Computed properties of HfZr3Ga4 (Cm)

HfZr3Ga4 was derived from HfB (Cmcm) by replacing 75% of the Hf by Zr in an ordered pattern, then replacing B by Ga.

Method
Structure relaxed by r2SCAN in a DFT program. Relaxed separately: the hybrid HSE06, PBEsol and the machine-learned potential PET-OMAD-S.

Computing times, on virtual CPUs of a shared Intel Xeon server
Method | k-points | One run
r2SCAN | 7×7×7 | 2.7 min on 2 CPUs
PBEsol | 7×7×7 | 1.9 min on 1 CPU
r2SCAN+SOC | 7×7×7 | 2.7 min on 6 CPUs
HSEsol | 6×6×6 | 2.8 min on 6 CPUs
HSE06 | 6×6×6 | 2.6 min on 6 CPUs
PET-OMAD-S | n/a | under 1 s on 1 CPU
One run is the wall time to compute the 8-atom cell from scratch, at fixed geometry with those k-points, plus any analysis of its bands, orbitals and charges, which differs between methods.

HSE06 tends to make a metal's bands too wide and its moments too large, so a GGA is often nearer to measurement. The density of states is a broadened average over interpolated bands, and can be 20% or more from the value at the Fermi level itself.

Structure
The crystal is monoclinic (Cm). Its primitive cell in POSCAR format:
HfZr3Ga4
1.0
3.9264 -0.0009 3.8122
-3.9264 0.0009 3.8122
1.9644 -5.0874 0
Ga Zr Hf
4 3 1
Direct
0.334 0.9153 0.162
0.8347 0.416 0.162
0.665 0.085 0.8396
0.1663 0.5837 0.8363
0.1966 0.0535 0.7142
0.6965 0.5534 0.7142
0.803 0.947 0.2866
0.3038 0.4462 0.285

Properties
Property | r2SCAN | HSE06 | PBEsol | PET-OMAD-S
Formation energy (eV/atom) | −0.700 | −0.693 | −0.658 | −0.655
Volume per atom (Å³) | 19.04 | 19.10 | 18.60 | 18.60
Bulk modulus (GPa) | n/a | n/a | 127 | 110
Density of states at E_F (states/eV per atom) | 0.53 | 0.46 | 0.58 | n/a
Shear modulus (GPa) | n/a | n/a | 75 | 60
Debye temperature from elasticity (K) | n/a | n/a | 379 | 340
Highest phonon at Γ (cm⁻¹) | 254 | n/a | 258 | 249

It has no band gap in r2SCAN, and the states at the Fermi level are mainly Zr d. It has none in HSEsol or HSE06 either.

Stability
At 0 K, r2SCAN finds no imaginary vibration at the zone centre.